Relaxed structures: Ru

The amount of Cu in strained Ru was varied, by putting it in place of one Ru atom in cells of 36, 24 and 16 atoms. In each cell the atoms and the lattice normal to the strained plane relaxed.

Ru (P63/mmc), under +1.6% of biaxial strain in the (0001) plane, relaxed in PBEsol (Quantum ESPRESSO):
{"group": "P6_3/mmc", "cell": {"a": 2.732, "c": 4.209}, "sites": [["Ru", "2c", "1/3", "2/3", 0.25]]}

Ru (P63/mmc), under +1.6% of biaxial strain in the (0001) plane, relaxed in vdW-DF-cx (VASP):
{"group": "P6_3/mmc", "cell": {"a": 2.732, "c": 4.212}, "sites": [["Ru", "2c", "1/3", "2/3", 0.25]]}

Ru (P63/mmc), under +1.6% of biaxial strain in the (0001) plane, relaxed in r2SCAN (GPAW):
{"group": "P6_3/mmc", "cell": {"a": 2.732, "c": 4.251}, "sites": [["Ru", "2c", "1/3", "2/3", 0.25]]}

Cu substituting for Ru in Ru (P63/mmc), under +1.6% of biaxial strain in the (0001) plane, 2.78% Cu, relaxed in PBEsol (Quantum ESPRESSO):
{"group": "P-6m2", "cell": {"a": 8.197, "c": 8.416}, "sites": [["Cu", "1a", 0, 0, 0], ["Ru", "1b", 0, 0, 0.5], ["Ru", "1c", "1/3", "2/3", 0], ["Ru", "1d", "1/3", "2/3", 0.5], ["Ru", "1e", "2/3", "1/3", 0], ["Ru", "1f", "2/3", "1/3", 0.5], ["Ru", "6l", 0.337, 0.0002, 0], ["Ru", "6m", 0.0011, 0.3342, 0.5], ["Ru", "6n", 0.1108, 0.2216, 0.2513], ["Ru", "6n", 0.1109, 0.5555, 0.2503], ["Ru", "6n", 0.4441, 0.2221, 0.2511]]}

Cu substituting for Ru in Ru (P63/mmc), under +1.6% of biaxial strain in the (0001) plane, 4.17% Cu, relaxed in PBEsol (Quantum ESPRESSO):
{"group": "R32", "cell": {"a": 9.465, "c": 12.597}, "sites": [["Cu", "3a", 0, 0, 0], ["Ru", "6c", 0, 0, 0.333], ["Ru", "9d", 0, 0.4991, 0], ["Ru", "9e", 0, 0.1659, 0.5], ["Ru", "9e", 0, 0.6665, 0.5], ["Ru", "18f", 0.0009, 0.1657, 0.1669], ["Ru", "18f", 0.002, 0.5013, 0.3334]]}

Cu substituting for Ru in Ru (P63/mmc), under +1.6% of biaxial strain in the (0001) plane, 6.25% Cu, relaxed in PBEsol (Quantum ESPRESSO):
{"group": "Fmm2", "cell": {"a": 8.388, "b": 10.929, "c": 9.465}, "sites": [["Cu", "4a", 0, 0, 0.9574], ["Ru", "4a", 0, 0, 0.4583], ["Ru", "8b", 0.25, 0.25, 0.2927], ["Ru", "8c", 0, 0.1241, 0.2093], ["Ru", "8c", 0, 0.1266, 0.7064], ["Ru", "8c", 0, 0.2473, 0.4588], ["Ru", "8d", 0.2497, 0, 0.7931], ["Ru", "16e", 0.2494, 0.1238, 0.5409]]}

Cu substituting for Ru in Ru (P63/mmc), under +1.6% of biaxial strain in the (0001) plane, 6.25% Cu, relaxed in vdW-DF-cx (VASP):
{"group": "Fmm2", "cell": {"a": 8.397, "b": 10.929, "c": 9.465}, "sites": [["Cu", "4a", 0, 0, 0.9574], ["Ru", "4a", 0, 0, 0.4582], ["Ru", "8b", 0.25, 0.25, 0.2927], ["Ru", "8c", 0, 0.1241, 0.2092], ["Ru", "8c", 0, 0.1266, 0.7064], ["Ru", "8c", 0, 0.2473, 0.4587], ["Ru", "8d", 0.2497, 0, 0.7931], ["Ru", "16e", 0.2493, 0.1238, 0.541]]}

Cu substituting for Ru in Ru (P63/mmc), under +1.6% of biaxial strain in the (0001) plane, 6.25% Cu, relaxed in r2SCAN (GPAW):
{"group": "Fmm2", "cell": {"a": 8.475, "b": 10.929, "c": 9.465}, "sites": [["Cu", "4a", 0, 0, 0.9574], ["Ru", "4a", 0, 0, 0.4582], ["Ru", "8b", 0.25, 0.25, 0.2928], ["Ru", "8c", 0, 0.1241, 0.2089], ["Ru", "8c", 0, 0.1264, 0.7068], ["Ru", "8c", 0, 0.2476, 0.4587], ["Ru", "8d", 0.2498, 0, 0.2932], ["Ru", "16e", 0.2489, 0.1237, 0.5409]]}
